Relaxed structures: NbRh7

One point defect at a time was put into NbRh7: Nb vacancy; Nb-on-Rh antisite (next to 12 Rh); C interstitial. The perfect cell has 32 atoms. Its lattice was held, and the atoms relaxed.

NbRh7 (Fm-3m), relaxed in r2SCAN+rVV10+SOC:
{"group": "Fm-3m", "cell": {"a": 7.647}, "sites": [["Nb", "4a", 0, 0, 0], ["Rh", "4b", 0, 0, 0.5], ["Rh", "24d", 0, 0.25, 0.25]]}

A neutral Nb vacancy in NbRh7 (Fm-3m), 32-atom cell, relaxed in r2SCAN:
{"group": "Pm-3m", "cell": {"a": 7.67}, "sites": [["Nb", "3c", 0, 0.5, 0.5], ["Rh", "1b", 0.5, 0.5, 0.5], ["Rh", "3d", 0, 0, 0.5], ["Rh", "12i", 0, 0.2486, 0.2486], ["Rh", "12j", 0.25, 0.25, 0.5]]}

A neutral Nb vacancy in NbRh7 (Fm-3m), 32-atom cell, relaxed in PBEsol:
{"group": "Pm-3m", "cell": {"a": 7.63}, "sites": [["Nb", "3c", 0, 0.5, 0.5], ["Rh", "1b", 0.5, 0.5, 0.5], ["Rh", "3d", 0, 0, 0.5], ["Rh", "12i", 0, 0.2482, 0.2482], ["Rh", "12j", 0.2499, 0.2499, 0.5]]}

A neutral Nb vacancy in NbRh7 (Fm-3m), 32-atom cell, relaxed in r2SCAN+rVV10+SOC:
{"group": "Pm-3m", "cell": {"a": 7.647}, "sites": [["Nb", "3c", 0, 0.5, 0.5], ["Rh", "1b", 0.5, 0.5, 0.5], ["Rh", "3d", 0, 0, 0.5], ["Rh", "12i", 0, 0.2481, 0.2481], ["Rh", "12j", 0.25, 0.25, 0.5]]}

A neutral Nb-on-Rh antisite (next to 12 Rh) in NbRh7 (Fm-3m), 32-atom cell, relaxed in r2SCAN:
{"group": "Pm-3m", "cell": {"a": 7.67}, "sites": [["Nb", "1a", 0, 0, 0], ["Nb", "1b", 0.5, 0.5, 0.5], ["Nb", "3c", 0, 0.5, 0.5], ["Rh", "3d", 0, 0, 0.5], ["Rh", "12i", 0, 0.25, 0.25], ["Rh", "12j", 0.2488, 0.2488, 0.5]]}

A neutral Nb-on-Rh antisite (next to 12 Rh) in NbRh7 (Fm-3m), 32-atom cell, relaxed in PBEsol:
{"group": "Pm-3m", "cell": {"a": 7.63}, "sites": [["Nb", "1a", 0, 0, 0], ["Nb", "1b", 0.5, 0.5, 0.5], ["Nb", "3c", 0, 0.5, 0.5], ["Rh", "3d", 0, 0, 0.5], ["Rh", "12i", 0, 0.2499, 0.2499], ["Rh", "12j", 0.2488, 0.2488, 0.5]]}

A neutral Nb-on-Rh antisite (next to 12 Rh) in NbRh7 (Fm-3m), 32-atom cell, relaxed in r2SCAN+rVV10+SOC:
{"group": "Pm-3m", "cell": {"a": 7.647}, "sites": [["Nb", "1a", 0, 0, 0], ["Nb", "1b", 0.5, 0.5, 0.5], ["Nb", "3c", 0, 0.5, 0.5], ["Rh", "3d", 0, 0, 0.5], ["Rh", "12i", 0, 0.25, 0.25], ["Rh", "12j", 0.2488, 0.2488, 0.5]]}

A neutral C interstitial in NbRh7 (Fm-3m), 32-atom cell, relaxed in r2SCAN:
{"group": "P-43m", "cell": {"a": 7.67}, "sites": [["C", "1a", 0, 0, 0], ["Nb", "4e", 0.2532, 0.2532, 0.7468], ["Rh", "4e", 0.2546, 0.2546, 0.2546], ["Rh", "6f", 0, 0, 0.26], ["Rh", "6g", 0.2504, 0.5, 0.5], ["Rh", "12h", 0, 0.2516, 0.5]]}

A neutral C interstitial in NbRh7 (Fm-3m), 32-atom cell, relaxed in PBEsol:
{"group": "P-43m", "cell": {"a": 7.63}, "sites": [["C", "1a", 0, 0, 0], ["Nb", "4e", 0.253, 0.253, 0.747], ["Rh", "4e", 0.2544, 0.2544, 0.2544], ["Rh", "6f", 0, 0, 0.2603], ["Rh", "6g", 0.2504, 0.5, 0.5], ["Rh", "12h", 0, 0.2517, 0.5]]}

A neutral C interstitial in NbRh7 (Fm-3m), 32-atom cell, relaxed in r2SCAN+rVV10+SOC:
{"group": "P-43m", "cell": {"a": 7.647}, "sites": [["C", "1a", 0, 0, 0], ["Nb", "4e", 0.2531, 0.2531, 0.7469], ["Rh", "4e", 0.2544, 0.2544, 0.2544], ["Rh", "6f", 0, 0, 0.2603], ["Rh", "6g", 0.2505, 0.5, 0.5], ["Rh", "12h", 0, 0.2517, 0.5]]}
